Relaxed structures: AgCu2PS4

In AgCu2PS4, one Cu atom in 8 was replaced by Au or Pb. All runs used one cell of 32 atoms, in which the atoms and the lattice relaxed.

AgCu2PS4 (Pmn21), relaxed in r2SCAN:
{"group": "Pmn2_1", "cell": {"a": 7.63, "b": 6.27, "c": 6.175}, "sites": [["Ag", "2a", 0, 0.8515, 0.9958], ["Cu", "4b", 0.2484, 0.6812, 0.4963], ["P", "2a", 0, 0.1871, 0.504], ["S", "2a", 0, 0.221, 0.1692], ["S", "2a", 0, 0.866, 0.5894], ["S", "4b", 0.2205, 0.3378, 0.6287]]}

AgCu2PS4 (Pmn21), relaxed in HSE12:
{"group": "Pmn2_1", "cell": {"a": 7.704, "b": 6.319, "c": 6.212}, "sites": [["Ag", "2a", 0, 0.8537, 0.9985], ["Cu", "4b", 0.2474, 0.6851, 0.4961], ["P", "2a", 0, 0.189, 0.5039], ["S", "2a", 0, 0.2216, 0.1743], ["S", "2a", 0, 0.8745, 0.5904], ["S", "4b", 0.2172, 0.3359, 0.6246]]}

Au substituting for Cu in AgCu2PS4 (Pmn21), 1 in 8, relaxed in r2SCAN:
32
Lattice="-0.0276 6.2937 6.1825 0.0895 -6.3609 6.2513 7.6385 -0.0366 -6.1789" pbc="T T T"
S 7.672 -4.929 -1.042
S 5.608 -2.166 -0.749
S 3.841 0.769 -0.544
Cu 5.726 1.977 0.003
Ag 7.595 5.426 0.033
Cu 5.782 -4.342 0.084
P 3.958 -1.221 0.075
S 3.788 4.8 1.968
S 3.939 -1.38 2.139
S 1.67 2.106 2.239
S 5.952 2.146 2.293
S 6.034 -4.331 2.361
S 7.52 -0.803 2.39
S 0.039 -0.89 2.544
P 0.039 1.145 3.022
Cu 5.812 -2.181 3.14
Cu 1.971 -2.056 3.107
Ag 3.762 0.988 3.143
P 7.608 1.191 3.07
Cu 5.7 4.303 3.129
Ag 3.855 -5.589 3.177
Au 1.36 4.714 3.754
S 0.021 1.388 5.103
S 2.289 -2.262 5.376
S 5.635 -2.239 5.41
S 3.906 0.719 5.653
S 2.246 3.985 5.726
Ag 0.238 -0.973 6.063
Cu 2.001 -4.43 6.223
P 3.956 -1.3 6.193
Cu 1.954 1.721 6.264
S 1.727 2.052 8.522

Au substituting for Cu in AgCu2PS4 (Pmn21), 1 in 8, relaxed in HSE06:
32
Lattice="-0.0185 6.3519 6.2221 0.0699 -6.4111 6.2825 7.7019 -0.0234 -6.2208" pbc="T T T"
S 7.731 -4.96 -1.078
S 5.625 -2.166 -0.745
S 3.87 0.737 -0.563
Cu 5.765 1.983 0
Ag 7.626 5.498 0.025
Cu 5.811 -4.387 0.072
P 3.979 -1.232 0.065
S 3.814 4.859 1.955
S 3.973 -1.376 2.12
S 1.67 2.117 2.288
S 6.022 2.167 2.324
S 6.089 -4.36 2.383
S 7.602 -0.751 2.416
S 0.034 -0.848 2.549
P 0.04 1.165 3.045
Cu 1.982 -2.047 3.111
Ag 3.802 0.99 3.145
P 7.677 1.227 3.086
Cu 5.753 4.374 3.134
Ag 3.887 -5.63 3.165
Cu 5.86 -2.17 3.158
Au 1.396 4.762 3.776
S 0.021 1.394 5.115
S 2.299 -2.253 5.419
S 5.644 -2.237 5.455
S 3.932 0.697 5.676
S 2.273 4.054 5.764
Ag 0.21 -0.97 6.101
P 3.967 -1.307 6.219
Cu 2.008 -4.46 6.272
Cu 1.975 1.735 6.296
S 1.717 2.073 8.585

Pb substituting for Cu in AgCu2PS4 (Pmn21), 1 in 8, spin-polarized, relaxed in r2SCAN:
32
Lattice="0.1308 6.4217 6.4013 0.1549 -6.3961 6.3748 7.4585 -0.0288 -6.2146" pbc="T T T"
S 7.389 -0.965 -3.506
S 5.52 -2.252 -0.513
S 3.996 0.816 -0.357
Cu 5.732 -4.484 0.192
Cu 5.821 2.154 0.181
P 3.92 -1.184 0.293
Ag 7.329 5.52 0.362
S 1.771 1.709 2.037
S 3.921 -1.336 2.365
S 7.354 -0.575 2.437
S 6.047 -4.288 2.478
S 5.968 2.377 2.505
S 3.848 5.196 2.563
Cu 1.898 -2.073 3.148
P 0.088 1.089 3.083
P 7.586 1.306 3.241
Cu 5.821 -2.146 3.304
Ag 3.915 1.071 3.316
Ag 3.818 -5.31 3.495
Pb 1.631 4.153 3.481
Cu 5.583 4.343 3.639
S 0.128 -5.074 5.148
S 0.239 1.484 5.163
S 2.268 -2.215 5.422
S 5.663 -2.183 5.567
S 3.991 0.818 5.809
Cu 2.167 -4.428 6.048
Ag 0.255 -0.889 6.162
S 2.274 4.356 6.183
P 3.924 -1.249 6.347
Cu 2.163 2.021 6.441
S 1.876 2.185 8.74

Pb substituting for Cu in AgCu2PS4 (Pmn21), 1 in 8, spin-polarized, relaxed in PBEsol (doubtful):
32
Lattice="0.0498 6.4141 6.3054 0.0664 -6.3605 6.251 7.3919 -0.038 -6.2053" pbc="T T T"
S 7.293 -0.999 -3.563
S 5.398 -2.217 -0.671
S 3.881 0.842 -0.502
Cu 5.605 -4.404 0.071
Cu 5.682 2.154 0.062
P 3.836 -1.142 0.235
Ag 7.272 5.605 0.252
S 1.729 1.773 2.071
S 7.161 -0.508 2.219
S 3.507 4.984 2.206
S 5.814 -4.3 2.329
S 3.861 -1.262 2.321
S 5.792 2.428 2.348
P 0.037 1.065 3.05
Cu 5.77 -2.17 3.135
Cu 1.894 -2.059 3.139
P 7.412 1.344 3.093
Ag 3.865 1.098 3.217
Ag 3.805 -5.601 3.262
Cu 5.344 4.441 3.381
Pb 1.297 4.114 3.563
S 0.059 -4.982 5.101
S 0.151 1.41 5.148
S 2.207 -2.189 5.397
S 5.634 -2.148 5.37
S 3.812 0.898 5.662
Ag 0.168 -0.962 6.005
Cu 2.026 -4.363 6.058
P 3.892 -1.171 6.244
S 2.096 4.339 6.17
Cu 2.007 2.032 6.38
S 1.819 2.199 8.655

Pb substituting for Cu in AgCu2PS4 (Pmn21), 1 in 8, spin-polarized, relaxed in HSE06:
32
Lattice="0.0918 6.4884 6.4472 0.1331 -6.4536 6.411 7.5328 -0.0435 -6.2916" pbc="T T T"
S 7.439 -0.944 -3.582
S 7.629 -5.152 -1.137
S 5.543 -2.227 -0.526
S 3.967 0.776 -0.405
Cu 5.75 -4.514 0.14
Cu 5.804 2.141 0.141
P 3.937 -1.194 0.27
Ag 7.43 5.559 0.303
S 1.751 1.757 2.117
S 3.944 -1.322 2.329
S 7.405 -0.534 2.421
S 6.085 -4.355 2.47
S 6.028 2.41 2.505
S 3.753 5.123 2.498
P 0.061 1.107 3.104
Cu 1.909 -2.059 3.174
P 7.632 1.335 3.229
Cu 5.845 -2.168 3.294
Ag 3.984 1.07 3.289
Ag 3.889 -5.519 3.431
Pb 1.552 4.197 3.531
Cu 5.558 4.419 3.64
S 0.194 1.5 5.153
S 2.294 -2.202 5.497
S 5.673 -2.19 5.584
S 3.982 0.788 5.797
Cu 2.11 -4.449 6.144
Ag 0.252 -0.86 6.202
S 2.277 4.371 6.218
P 3.958 -1.246 6.358
Cu 2.165 1.992 6.523
S 1.853 2.208 8.844

Pb substituting for Cu in AgCu2PS4 (Pmn21), 1 in 8, spin-polarized, relaxed in HSE12:
32
Lattice="0.0901 6.4894 6.4493 0.1332 -6.4538 6.4123 7.5354 -0.0449 -6.2944" pbc="T T T"
S 7.437 -0.937 -3.583
S 7.632 -5.156 -1.148
S 5.542 -2.224 -0.52
S 3.967 0.765 -0.406
Cu 5.75 -4.518 0.137
Cu 5.802 2.137 0.143
P 3.939 -1.195 0.27
Ag 7.443 5.55 0.303
S 1.745 1.761 2.125
S 3.944 -1.319 2.323
S 7.407 -0.523 2.419
S 6.092 -4.36 2.473
S 6.037 2.413 2.51
S 3.736 5.111 2.498
P 0.059 1.109 3.106
Cu 1.907 -2.05 3.174
P 7.634 1.337 3.229
Cu 5.842 -2.167 3.294
Ag 3.988 1.071 3.284
Ag 3.895 -5.526 3.423
Pb 1.542 4.201 3.531
Cu 5.55 4.427 3.644
S 0.194 1.499 5.147
S 2.303 -2.199 5.504
S 5.671 -2.187 5.588
S 3.982 0.777 5.795
Cu 2.109 -4.45 6.147
Ag 0.252 -0.862 6.201
S 2.286 4.37 6.213
P 3.963 -1.247 6.355
Cu 2.172 1.987 6.533
S 1.85 2.21 8.853
